Relaxed structures: CaO

A uniaxial stress strained CaO along [110]. Positive strain is tensile. The atoms and the rest of the lattice relaxed, so that the only stress is the imposed one.

CaO (Fm-3m), -2.4% uniaxial strain along [110], relaxed in HSE06 (our DFT code):
{"group": "Immm", "cell": {"a": 3.311, "b": 3.412, "c": 4.822}, "sites": [["Ca", "2a", 0, 0, 0], ["O", "2c", 0, 0, 0.5]]}

CaO (Fm-3m), -2.4% uniaxial strain along [110], relaxed in PBEsol (Quantum ESPRESSO):
{"group": "Immm", "cell": {"a": 3.291, "b": 3.394, "c": 4.789}, "sites": [["Ca", "2a", 0, 0, 0], ["O", "2c", 0, 0, 0.5]]}

CaO (Fm-3m), -2.4% uniaxial strain along [110], relaxed in r2SCAN (our DFT code):
{"group": "Immm", "cell": {"a": 3.309, "b": 3.412, "c": 4.816}, "sites": [["Ca", "2a", 0, 0, 0], ["O", "2c", 0, 0, 0.5]]}

CaO (Fm-3m), -2.4% uniaxial strain along [110], relaxed in TM (VASP):
{"group": "Immm", "cell": {"a": 3.321, "b": 3.428, "c": 4.83}, "sites": [["Ca", "2a", 0, 0, 0], ["O", "2c", 0, 0, 0.5]]}

CaO (Fm-3m), -2.4% uniaxial strain along [110], relaxed in r2SCAN+rVV10 (VASP):
{"group": "Immm", "cell": {"a": 3.309, "b": 3.415, "c": 4.813}, "sites": [["Ca", "2a", 0, 0, 0], ["O", "2c", 0, 0, 0.5]]}

CaO (Fm-3m), -1.2% uniaxial strain along [110], relaxed in HSE06 (our DFT code):
{"group": "Immm", "cell": {"a": 3.352, "b": 3.402, "c": 4.81}, "sites": [["Ca", "2a", 0, 0, 0], ["O", "2c", 0, 0, 0.5]]}

CaO (Fm-3m), -1.2% uniaxial strain along [110], relaxed in PBEsol (Quantum ESPRESSO):
{"group": "Immm", "cell": {"a": 3.331, "b": 3.382, "c": 4.779}, "sites": [["Ca", "2a", 0, 0, 0], ["O", "2c", 0, 0, 0.5]]}

CaO (Fm-3m), -1.2% uniaxial strain along [110], relaxed in r2SCAN (our DFT code):
{"group": "Immm", "cell": {"a": 3.35, "b": 3.401, "c": 4.806}, "sites": [["Ca", "2a", 0, 0, 0], ["O", "2c", 0, 0, 0.5]]}

CaO (Fm-3m), -1.2% uniaxial strain along [110], relaxed in TM (VASP):
{"group": "Immm", "cell": {"a": 3.362, "b": 3.415, "c": 4.822}, "sites": [["Ca", "2a", 0, 0, 0], ["O", "2c", 0, 0, 0.5]]}

CaO (Fm-3m), -1.2% uniaxial strain along [110], relaxed in r2SCAN+rVV10 (VASP):
{"group": "Immm", "cell": {"a": 3.35, "b": 3.402, "c": 4.804}, "sites": [["Ca", "2a", 0, 0, 0], ["O", "2c", 0, 0, 0.5]]}

CaO (Fm-3m), +1.2% uniaxial strain along [110], relaxed in HSE06 (our DFT code):
{"group": "Immm", "cell": {"a": 3.385, "b": 3.433, "c": 4.785}, "sites": [["Ca", "2a", 0, 0, 0], ["O", "2c", 0, 0, 0.5]]}

CaO (Fm-3m), +1.2% uniaxial strain along [110], relaxed in PBEsol (Quantum ESPRESSO):
{"group": "Immm", "cell": {"a": 3.362, "b": 3.412, "c": 4.757}, "sites": [["Ca", "2a", 0, 0, 0], ["O", "2c", 0, 0, 0.5]]}

CaO (Fm-3m), +1.2% uniaxial strain along [110], relaxed in r2SCAN (our DFT code):
{"group": "Immm", "cell": {"a": 3.381, "b": 3.431, "c": 4.783}, "sites": [["Ca", "2a", 0, 0, 0], ["O", "2c", 0, 0, 0.5]]}

CaO (Fm-3m), +1.2% uniaxial strain along [110], relaxed in TM (VASP):
{"group": "Immm", "cell": {"a": 3.391, "b": 3.443, "c": 4.802}, "sites": [["Ca", "2a", 0, 0, 0], ["O", "2c", 0, 0, 0.5]]}

CaO (Fm-3m), +1.2% uniaxial strain along [110], relaxed in r2SCAN+rVV10 (VASP):
{"group": "Immm", "cell": {"a": 3.38, "b": 3.431, "c": 4.785}, "sites": [["Ca", "2a", 0, 0, 0], ["O", "2c", 0, 0, 0.5]]}

CaO (Fm-3m), +2.4% uniaxial strain along [110], relaxed in HSE06 (our DFT code):
{"group": "Immm", "cell": {"a": 3.378, "b": 3.474, "c": 4.771}, "sites": [["Ca", "2a", 0, 0, 0], ["O", "2c", 0, 0, 0.5]]}

CaO (Fm-3m), +2.4% uniaxial strain along [110], relaxed in r2SCAN (our DFT code):
{"group": "Immm", "cell": {"a": 3.373, "b": 3.472, "c": 4.771}, "sites": [["Ca", "2a", 0, 0, 0], ["O", "2c", 0, 0, 0.5]]}

CaO (Fm-3m), +2.4% uniaxial strain along [110], relaxed in TM (VASP):
{"group": "Immm", "cell": {"a": 3.381, "b": 3.484, "c": 4.791}, "sites": [["Ca", "2a", 0, 0, 0], ["O", "2c", 0, 0, 0.5]]}

CaO (Fm-3m), +2.4% uniaxial strain along [110], relaxed in r2SCAN+rVV10 (VASP):
{"group": "Immm", "cell": {"a": 3.37, "b": 3.472, "c": 4.774}, "sites": [["Ca", "2a", 0, 0, 0], ["O", "2c", 0, 0, 0.5]]}

CaO (Fm-3m), +2.4% uniaxial strain along [110], other dimensions held, relaxed in HSE06 (our DFT code):
{"group": "Immm", "cell": {"a": 3.393, "b": 3.474, "c": 4.798}, "sites": [["Ca", "2a", 0, 0, 0], ["O", "2c", 0, 0, 0.5]]}

CaO (Fm-3m), +2.4% uniaxial strain along [110], other dimensions held, relaxed in PBEsol (Quantum ESPRESSO):
{"group": "Immm", "cell": {"a": 3.372, "b": 3.453, "c": 4.768}, "sites": [["Ca", "2a", 0, 0, 0], ["O", "2c", 0, 0, 0.5]]}

CaO (Fm-3m), +2.4% uniaxial strain along [110], other dimensions held, relaxed in r2SCAN (our DFT code):
{"group": "Immm", "cell": {"a": 3.39, "b": 3.472, "c": 4.795}, "sites": [["Ca", "2a", 0, 0, 0], ["O", "2c", 0, 0, 0.5]]}

CaO (Fm-3m), +2.4% uniaxial strain along [110], other dimensions held, relaxed in TM (VASP):
{"group": "Immm", "cell": {"a": 3.403, "b": 3.484, "c": 4.812}, "sites": [["Ca", "2a", 0, 0, 0], ["O", "2c", 0, 0, 0.5]]}

CaO (Fm-3m), +2.4% uniaxial strain along [110], other dimensions held, relaxed in r2SCAN+rVV10 (VASP):
{"group": "Immm", "cell": {"a": 3.39, "b": 3.472, "c": 4.795}, "sites": [["Ca", "2a", 0, 0, 0], ["O", "2c", 0, 0, 0.5]]}
